Crystal record: LuNi2C (P6222)

The starting structure is that of LuPt2B (P6222), with Pt replaced by Ni, and B replaced by C.

Method
VASP relaxed the atoms and the lattice in PBE, with PBE PAW potentials (C, Ni_pv, Lu_3), a 520 eV cutoff, Gaussian smearing of 0.1 eV and 6×6×4 k-points along the computed cell's own vectors. The spins are collinear and spin–orbit coupling is left out, so no moment has an orbital part. An atom's moment is the part within a sphere round it, so the atoms' moments needn't add up to the cell's.

Computing times, on virtual CPUs of a shared server
Method | k-points | Work | Runs | Total CPU time
PBE (VASP) | 6×6×4 | 1 cell of 12 atoms, relaxed | 5 | 3 h
A total includes any relaxation, mostly from another method's geometry, and further runs for band edges, spin states, other properties or references, whose cells and meshes can differ.

The PBE formation energy is against the pure elements, each relaxed by the same method, and has no fitted corrections. In a test on known compounds, such values lay typically 0.05 eV per atom from measured enthalpies, and over 0.18 in one case of ten. It doesn't show whether the crystal is stable against other compounds.

Structure
The crystal is hexagonal, P6222 (No. 180), with a = 4.859 Å, c = 7.378 Å. These and the sites are of the conventional cell, and the computed one has 12 atoms.

Element | Site | Position | Spin moment in PBE (μB)
C | 3c | 1/2, 0, 0 | 0.00
Ni | 6j | 0.3136, 0.1568, 0.1667 | 0.00
Lu | 3d | 0, 1/2, 0.1667 | 0.00

Results
Property | Method and value
Net spin moment of the 12-atom cell | PBE gives 0.00 μB
Formation energy | PBE gives −0.348 eV/atom
Volume | PBE gives 12.57 Å³ per atom

In PBE the state given has no atom with a moment of 0.1 μB or more, and no gap or one of under 0.1 eV. Its spins started with sizes of 1.5 μB on Ni. The crystal was first relaxed from a start with parallel spins, and two other patterns of signs were then tried at that geometry. Both ended with much the same moments as the first. An order that wasn't tried may lie lower. The relaxation kept the symmetry of the atoms and their starting spins. Any distortions of under 0.02 Å were then averaged out.